Relaxed structures: ScAl7N8

One point defect at a time was put into ScAl7N8: Sc-on-Al antisite (site 4 of 7); Al interstitial. The perfect cell has 32 atoms. Its lattice was held, and the atoms relaxed.

A neutral Sc-on-Al antisite (site 4 of 7) in ScAl7N8 (Pm), 32-atom cell, relaxed in PBE (GPAW):
32
Lattice="0 -6.3595 0 5.5225 -3.1798 0.0026 0.0048 3.1798 10.1631" pbc="T T T"
Al 1.813 -4.77 0.017
Al 4.615 -6.369 0.072
Al 4.615 -3.17 0.072
N 1.831 -4.77 1.946
N 4.619 -6.359 1.995
N 4.619 -3.18 1.995
N 1.838 -1.59 2.075
Al 3.674 -4.77 2.538
Al 0.927 -3.193 2.577
Al 3.69 -1.59 2.566
Al 0.927 0.013 2.577
N 3.666 -4.77 4.479
N 0.932 -3.194 4.468
N 3.682 -1.59 4.484
N 0.932 0.014 4.468
Al 4.623 -6.362 5.013
Al 4.623 -3.177 5.013
Al 1.828 -1.59 5.024
Al 1.823 -4.77 5.081
N 4.708 -6.369 6.889
N 4.708 -3.17 6.889
N 1.756 -1.59 6.936
N 1.751 -4.77 7.011
Sc 3.728 -4.77 7.582
Al 0.911 -3.157 7.574
Sc 3.696 -1.59 7.596
Al 0.911 -0.023 7.574
N 0.857 -3.084 9.502
N 0.857 -0.096 9.502
N 3.775 -4.77 9.667
N 3.687 -1.59 9.713
Sc 1.814 1.59 10.162
